Relaxed structures: Ti2Pt2Pd

In Ti2Pt2Pd, one Pt atom in 12 was replaced by Ni, Zn or Ir. All runs used one cell of 30 atoms, in which the atoms and the lattice relaxed.

Ti2Pt2Pd (P4/mbm), relaxed in r2SCAN:
{"group": "P4/mbm", "cell": {"a": 7.319, "c": 2.985}, "sites": [["Pd", "2b", 0, 0, 0.5], ["Pt", "4h", 0.1341, 0.3659, 0.5], ["Ti", "4g", 0.167, 0.667, 0]]}

Ti2Pt2Pd (P4/mbm), relaxed in PBEsol:
{"group": "P4/mbm", "cell": {"a": 7.289, "c": 2.947}, "sites": [["Pd", "2b", 0, 0, 0.5], ["Pt", "4h", 0.1335, 0.3665, 0.5], ["Ti", "4g", 0.1677, 0.6677, 0]]}

Ti2Pt2Pd (P4/mbm), relaxed in HSE06:
{"group": "P4/mbm", "cell": {"a": 7.316, "c": 2.964}, "sites": [["Pd", "2b", 0, 0, 0.5], ["Pt", "4h", 0.1336, 0.3664, 0.5], ["Ti", "4g", 0.1669, 0.6669, 0]]}

Ni substituting for Pt in Ti2Pt2Pd (P4/mbm), 1 in 12, relaxed in r2SCAN:
{"group": "Amm2", "cell": {"a": 8.967, "b": 10.286, "c": 10.284}, "sites": [["Ni", "2a", 0, 0, 0.8655], ["Pd", "4d", 0, 0.2389, 0.7575], ["Pd", "8f", 0.3331, 0.2495, 0.2513], ["Pt", "2a", 0, 0, 0.1249], ["Pt", "4c", 0.3289, 0, 0.1348], ["Pt", "4c", 0.342, 0, 0.8663], ["Pt", "4d", 0, 0.1347, 0.5028], ["Pt", "8f", 0.3277, 0.1342, 0.5018], ["Ti", "2b", 0.5, 0, 0.3339], ["Ti", "2b", 0.5, 0, 0.6611], ["Ti", "4c", 0.1637, 0, 0.6772], ["Ti", "4c", 0.1642, 0, 0.3336], ["Ti", "4e", 0.5, 0.1704, 0.0099], ["Ti", "8f", 0.165, 0.1629, 0.9845]]}

Ni substituting for Pt in Ti2Pt2Pd (P4/mbm), 1 in 12, relaxed in PBEsol:
{"group": "Amm2", "cell": {"a": 8.864, "b": 10.239, "c": 10.232}, "sites": [["Ni", "2a", 0, 0, 0.8658], ["Pd", "4d", 0, 0.2412, 0.7564], ["Pd", "8f", 0.333, 0.2496, 0.2514], ["Pt", "2a", 0, 0, 0.1249], ["Pt", "4c", 0.3304, 0, 0.1342], ["Pt", "4c", 0.3412, 0, 0.8666], ["Pt", "4d", 0, 0.1342, 0.5028], ["Pt", "8f", 0.3277, 0.1338, 0.5018], ["Ti", "2b", 0.5, 0, 0.3338], ["Ti", "2b", 0.5, 0, 0.6621], ["Ti", "4c", 0.1635, 0, 0.6776], ["Ti", "4c", 0.1643, 0, 0.3323], ["Ti", "4e", 0.5, 0.1713, 0.0083], ["Ti", "8f", 0.165, 0.1635, 0.9861]]}

Ni substituting for Pt in Ti2Pt2Pd (P4/mbm), 1 in 12, relaxed in HSE06:
{"group": "Amm2", "cell": {"a": 8.877, "b": 10.301, "c": 10.29}, "sites": [["Ni", "2a", 0, 0, 0.8659], ["Pd", "4d", 0, 0.2405, 0.7571], ["Pd", "8f", 0.3328, 0.2497, 0.2514], ["Pt", "2a", 0, 0, 0.125], ["Pt", "4c", 0.3305, 0, 0.134], ["Pt", "4c", 0.3394, 0, 0.8666], ["Pt", "4d", 0, 0.1341, 0.5028], ["Pt", "8f", 0.3291, 0.1337, 0.5018], ["Ti", "2b", 0.5, 0, 0.3344], ["Ti", "2b", 0.5, 0, 0.663], ["Ti", "4c", 0.1638, 0, 0.676], ["Ti", "4c", 0.1649, 0, 0.3335], ["Ti", "4e", 0.5, 0.1697, 0.0065], ["Ti", "8f", 0.1651, 0.1635, 0.9863]]}

Zn substituting for Pt in Ti2Pt2Pd (P4/mbm), 1 in 12, relaxed in r2SCAN:
30
Lattice="7.2678 -0.0047 -0.0001 -0.0047 7.2678 -0.0001 -0.0001 -0.0001 9.0708" pbc="T T T"
Ti 6.037 2.422 0.036
Pt 4.522 0.907 1.525
Pt 0.964 2.667 1.525
Pd 3.571 3.798 1.523
Pt 6.277 4.617 1.524
Zn 2.648 6.306 1.515
Pd 0.14 7.229 1.523
Ti 6.037 2.422 3.012
Ti 2.367 1.191 3.061
Ti 1.201 4.859 3.071
Ti 4.801 6.02 3.061
Pt 4.601 0.986 4.512
Pt 0.949 2.661 4.545
Pd 3.608 3.634 4.54
Pt 6.271 4.602 4.545
Pd 7.244 7.261 4.54
Pt 2.645 6.303 4.581
Ti 2.455 1.274 6.059
Ti 6.02 2.405 6.057
Ti 1.184 4.842 6.059
Ti 4.884 6.108 6.059
Pt 2.646 6.303 7.543
Pt 4.602 0.987 7.603
Pt 0.947 2.66 7.571
Pd 3.607 3.633 7.577
Pt 6.27 4.6 7.571
Pd 7.243 7.26 7.577
Ti 1.197 4.855 9.046
Ti 2.372 1.199 9.056
Ti 4.809 6.025 9.056

Zn substituting for Pt in Ti2Pt2Pd (P4/mbm), 1 in 12, relaxed in PBEsol:
30
Lattice="7.2346 -0.0068 0 -0.0068 7.2346 0 0 0 8.9611" pbc="T T T"
Ti 6.003 2.404 0.034
Pt 4.504 0.904 1.506
Pt 0.957 2.659 1.506
Pd 3.567 3.748 1.504
Pt 6.251 4.592 1.506
Zn 2.639 6.281 1.495
Pd 0.106 7.209 1.504
Ti 2.36 1.193 3.022
Ti 6.003 2.404 2.977
Ti 1.199 4.841 3.029
Ti 4.785 5.995 3.022
Pt 4.575 0.976 4.471
Pt 0.942 2.654 4.487
Pd 3.592 3.62 4.484
Pt 6.246 4.578 4.487
Pt 2.632 6.274 4.521
Pd 7.213 7.227 4.484
Ti 2.422 1.26 5.985
Ti 5.994 2.395 5.984
Ti 1.183 4.825 5.986
Ti 4.852 6.057 5.985
Pt 4.576 0.977 7.498
Pt 0.94 2.652 7.483
Pd 3.59 3.619 7.486
Pt 6.244 4.576 7.483
Pt 2.633 6.275 7.457
Pd 7.212 7.225 7.486
Ti 2.364 1.201 8.949
Ti 1.194 4.836 8.941
Ti 4.794 5.999 8.949

Zn substituting for Pt in Ti2Pt2Pd (P4/mbm), 1 in 12, relaxed in HSE06:
30
Lattice="7.2653 -0.0034 0.0001 -0.0034 7.2653 0.0001 0.0002 0.0002 9.0163" pbc="T T T"
Ti 6.035 2.422 0.035
Pt 4.521 0.908 1.516
Pt 0.961 2.669 1.516
Pd 3.577 3.768 1.513
Pt 6.279 4.614 1.516
Zn 2.645 6.301 1.506
Pd 0.112 7.233 1.513
Ti 2.382 1.203 3.045
Ti 6.036 2.423 2.996
Ti 4.813 6.034 3.045
Ti 1.193 4.849 3.057
Pt 4.598 0.985 4.499
Pt 0.947 2.663 4.52
Pd 3.609 3.634 4.515
Pt 6.273 4.6 4.52
Pt 2.648 6.304 4.546
Pd 7.244 7.261 4.515
Ti 2.445 1.258 6.023
Ti 6.025 2.412 6.021
Ti 1.189 4.845 6.023
Ti 4.867 6.097 6.023
Pt 4.598 0.985 7.545
Pt 0.945 2.661 7.525
Pd 3.606 3.632 7.526
Pt 6.271 4.597 7.525
Pt 2.648 6.304 7.506
Pd 7.241 7.258 7.526
Ti 2.387 1.211 9.001
Ti 1.189 4.845 8.987
Ti 4.821 6.039 9.001

Ir substituting for Pt in Ti2Pt2Pd (P4/mbm), 1 in 12, relaxed in r2SCAN:
{"group": "Amm2", "cell": {"a": 8.904, "b": 10.361, "c": 10.368}, "sites": [["Ir", "2a", 0, 0, 0.8656], ["Pd", "4d", 0, 0.2498, 0.2511], ["Pd", "8f", 0.3339, 0.2497, 0.25], ["Pt", "2a", 0, 0, 0.1346], ["Pt", "4c", 0.3312, 0, 0.1343], ["Pt", "4c", 0.3368, 0, 0.8663], ["Pt", "4d", 0, 0.1341, 0.5011], ["Pt", "8f", 0.3322, 0.1342, 0.5001], ["Ti", "2b", 0.5, 0, 0.333], ["Ti", "2b", 0.5, 0, 0.6646], ["Ti", "4c", 0.1649, 0, 0.6703], ["Ti", "4c", 0.166, 0, 0.3342], ["Ti", "4e", 0.5, 0.1678, 0.0048], ["Ti", "8f", 0.165, 0.1649, 0.9944]]}

Ir substituting for Pt in Ti2Pt2Pd (P4/mbm), 1 in 12, relaxed in PBEsol:
{"group": "Amm2", "cell": {"a": 8.828, "b": 10.3, "c": 10.308}, "sites": [["Ir", "2a", 0, 0, 0.8657], ["Pd", "4d", 0, 0.2497, 0.2508], ["Pd", "8f", 0.3338, 0.2497, 0.2501], ["Pt", "2a", 0, 0, 0.1342], ["Pt", "4c", 0.3319, 0, 0.134], ["Pt", "4c", 0.3365, 0, 0.8666], ["Pt", "4d", 0, 0.1338, 0.5009], ["Pt", "8f", 0.3319, 0.1338, 0.5003], ["Ti", "2b", 0.5, 0, 0.3328], ["Ti", "2b", 0.5, 0, 0.6653], ["Ti", "4c", 0.1649, 0, 0.6707], ["Ti", "4c", 0.1661, 0, 0.3334], ["Ti", "4e", 0.5, 0.1684, 0.0038], ["Ti", "8f", 0.1651, 0.1654, 0.9951]]}

Ir substituting for Pt in Ti2Pt2Pd (P4/mbm), 1 in 12, relaxed in HSE06:
{"group": "Amm2", "cell": {"a": 8.833, "b": 10.363, "c": 10.366}, "sites": [["Ir", "2a", 0, 0, 0.8662], ["Pd", "4d", 0, 0.2497, 0.251], ["Pd", "8f", 0.3337, 0.2498, 0.25], ["Pt", "2a", 0, 0, 0.1344], ["Pt", "4c", 0.3317, 0, 0.1339], ["Pt", "4c", 0.3361, 0, 0.8667], ["Pt", "4d", 0, 0.1337, 0.501], ["Pt", "8f", 0.3325, 0.1337, 0.5002], ["Ti", "2b", 0.5, 0, 0.3334], ["Ti", "2b", 0.5, 0, 0.6651], ["Ti", "4c", 0.1646, 0, 0.6701], ["Ti", "4c", 0.1662, 0, 0.3342], ["Ti", "4e", 0.5, 0.1676, 0.004], ["Ti", "8f", 0.1649, 0.1649, 0.9945]]}
